Relaxed structures: Hf2Zr2NbN5

Films of Hf2Zr2NbN5 with (110) faces were cut to different thicknesses. Each has the bulk's composition, and bare surfaces. The in-plane lattice was held at the bulk's, and all atoms relaxed.

Hf2Zr2NbN5 (I4mm), relaxed in PBEsol:
{"group": "I4mm", "cell": {"a": 3.177, "c": 22.559}, "sites": [["Hf", "2a", 0, 0, 0.5001], ["Hf", "2a", 0, 0, 0.702], ["N", "2a", 0, 0, 0.2015], ["N", "2a", 0, 0, 0.4015], ["N", "2a", 0, 0, 0.6009], ["N", "2a", 0, 0, 0.7979], ["N", "2a", 0, 0, 0.9983], ["Nb", "2a", 0, 0, 0.3016], ["Zr", "2a", 0, 0, 0.1002], ["Zr", "2a", 0, 0, 0.8959]]}

The (110) surface of Hf2Zr2NbN5 (I4mm), 4.5 Å film, relaxed in r2SCAN:
20
Lattice="11.5975 0.0047 0 -0.8826 4.4331 0 0 0 15.2462" pbc="T T F"
N 4.076 3.116 6.32
N 2.191 0.436 6.418
Hf 0.042 0.008 6.545
Zr 8.913 1.775 6.545
Hf 6.179 3.535 6.518
N 8.476 3.992 6.471
N 6.657 1.325 6.62
N -0.42 2.221 6.574
Zr 1.905 2.684 6.553
Nb 4.399 0.876 6.684
Nb 3.958 3.092 8.562
N 6.215 3.542 8.627
N 0.021 0.004 8.672
Zr 2.346 0.467 8.693
Hf 6.62 1.318 8.728
Hf -0.4 2.225 8.702
Zr 8.472 3.991 8.701
N 8.917 1.775 8.775
N 1.75 2.653 8.828
N 4.517 0.899 8.926

The (110) surface of Hf2Zr2NbN5 (I4mm), 4.5 Å film, relaxed in PBEsol:
20
Lattice="11.498 -0.0017 0 -0.8775 4.4071 0 0 0 15.2462" pbc="T T F"
N 2.198 0.438 6.44
N 4.022 3.092 6.403
N 8.402 3.964 6.435
N -0.421 2.207 6.521
Hf 6.159 3.517 6.54
Hf 0.021 0.004 6.572
N 6.594 1.313 6.576
Zr 8.839 1.76 6.572
Zr 1.842 2.658 6.558
Nb 4.387 0.874 6.66
Nb 3.948 3.077 8.586
N 0.018 0.004 8.726
Zr 2.281 0.454 8.688
Hf 6.598 1.314 8.706
Hf -0.418 2.208 8.675
N 6.155 3.516 8.671
Zr 8.401 3.964 8.674
N 4.461 0.888 8.844
N 8.84 1.76 8.811
N 1.759 2.641 8.806

The (110) surface of Hf2Zr2NbN5 (I4mm), 6.7 Å film, relaxed in r2SCAN:
30
Lattice="11.5975 0.0047 0 -0.8826 4.4331 0 0 0 17.4924" pbc="T T F"
N 2.205 0.439 6.4
N 6.641 1.322 6.445
N -0.411 2.222 6.431
N 4.07 3.115 6.369
N 8.481 3.993 6.355
Hf 0.002 0 6.614
Zr 8.913 1.775 6.586
Zr 1.886 2.68 6.604
Hf 6.189 3.537 6.625
Nb 4.411 0.878 6.74
N 0.07 0.014 8.746
Zr 2.343 0.466 8.746
N 4.602 0.916 8.746
Hf 6.768 1.347 8.746
N 8.912 1.774 8.746
Hf 11.081 2.206 8.746
N 1.679 2.639 8.746
Nb 3.946 3.09 8.746
N 6.188 3.537 8.746
Zr 8.49 3.995 8.746
Nb 4.411 0.878 10.752
Hf 0.002 0 10.878
Zr 8.913 1.775 10.906
Zr 1.886 2.68 10.889
Hf 6.189 3.537 10.867
N 6.641 1.322 11.047
N 2.205 0.439 11.092
N -0.411 2.222 11.062
N 4.07 3.115 11.124
N 8.481 3.993 11.137

The (110) surface of Hf2Zr2NbN5 (I4mm), 6.7 Å film, relaxed in PBEsol:
30
Lattice="11.498 -0.0017 0 -0.8775 4.4071 0 0 0 17.4924" pbc="T T F"
N 2.211 0.44 6.402
N 6.586 1.311 6.448
N -0.423 2.207 6.435
N 4.022 3.092 6.4
N 8.405 3.964 6.373
Hf 0.005 0.001 6.621
Zr 8.836 1.759 6.596
Zr 1.846 2.658 6.616
Hf 6.149 3.515 6.636
Nb 4.394 0.875 6.742
N 0.049 0.01 8.746
Zr 2.286 0.455 8.746
N 4.514 0.899 8.746
Hf 6.673 1.329 8.746
N 8.839 1.76 8.746
Hf 11.025 2.195 8.746
N 1.706 2.631 8.746
Nb 3.925 3.072 8.746
N 6.141 3.514 8.746
Zr 8.41 3.965 8.746
Nb 4.394 0.875 10.751
Hf 0.005 0.001 10.871
Zr 8.836 1.759 10.896
Zr 1.846 2.658 10.877
Hf 6.149 3.515 10.857
N 6.586 1.311 11.045
N 2.211 0.44 11.091
N -0.423 2.207 11.058
N 4.022 3.092 11.092
N 8.405 3.964 11.12

The (110) surface of Hf2Zr2NbN5 (I4mm), 9.0 Å film, relaxed in r2SCAN:
40
Lattice="11.5975 0.0047 0 -0.8826 4.4331 0 0 0 19.7386" pbc="T T F"
N 4.07 3.115 6.239
N 2.19 0.436 6.391
N 8.473 3.991 6.413
N 6.674 1.329 6.477
N -0.429 2.219 6.476
Hf 0.035 0.007 6.594
Zr 8.904 1.773 6.563
Zr 1.917 2.686 6.553
Hf 6.15 3.529 6.583
Nb 4.436 0.883 6.694
N 8.868 1.766 8.649
Nb 3.978 3.096 8.595
N 0.075 0.015 8.668
Zr 2.367 0.471 8.744
N 1.736 2.65 8.707
N 6.226 3.544 8.688
Hf 6.619 1.318 8.775
Hf 11.125 2.215 8.799
Zr 8.501 3.997 8.805
N 4.518 0.899 8.883
Zr 8.942 1.78 10.934
N 4.076 3.116 10.856
Hf 10.684 4.432 10.94
N 2.178 0.434 11.032
Zr 1.926 2.688 10.994
Hf 6.178 3.534 10.964
Nb 4.419 0.88 11.144
N 6.668 1.328 11.051
N -0.366 2.231 11.071
N 8.427 3.982 11.089
Nb 3.995 3.1 13.045
Hf -0.407 2.223 13.145
Zr 2.358 0.469 13.186
Hf 6.591 1.312 13.155
Zr 8.463 3.989 13.176
N 0.012 0.002 13.263
N 8.915 1.775 13.326
N 1.748 2.653 13.347
N 6.233 3.545 13.261
N 4.512 0.898 13.5

The (110) surface of Hf2Zr2NbN5 (I4mm), 9.0 Å film, relaxed in PBEsol:
40
Lattice="11.498 -0.0017 0 -0.8775 4.4071 0 0 0 19.7386" pbc="T T F"
N 4.024 3.092 6.292
N 2.195 0.437 6.414
N 8.401 3.963 6.429
N 6.603 1.315 6.481
N -0.427 2.206 6.481
Hf 0.03 0.006 6.608
Zr 8.825 1.757 6.582
Zr 1.877 2.665 6.574
Hf 6.113 3.508 6.602
Nb 4.404 0.877 6.717
Nb 3.947 3.077 8.624
N 0.05 0.01 8.689
N 8.817 1.756 8.679
N 1.741 2.638 8.715
N 6.161 3.518 8.703
Zr 2.32 0.462 8.757
Hf 6.579 1.31 8.779
Hf 11.046 2.199 8.793
Zr 8.411 3.966 8.796
N 4.468 0.89 8.871
Zr 8.85 1.762 10.943
N 4.029 3.093 10.868
Hf 10.607 4.403 10.945
N 2.18 0.434 11.024
N 6.6 1.314 11.035
N -0.389 2.214 11.049
Zr 1.881 2.665 10.982
Hf 6.14 3.513 10.96
Nb 4.386 0.873 11.115
N 8.378 3.959 11.059
Nb 3.965 3.08 13.022
Hf 6.552 1.305 13.136
Hf -0.408 2.21 13.131
Zr 2.316 0.461 13.164
Zr 8.386 3.961 13.157
N 0.012 0.002 13.258
N 8.839 1.76 13.31
N 1.757 2.641 13.325
N 6.165 3.518 13.258
N 4.463 0.889 13.447
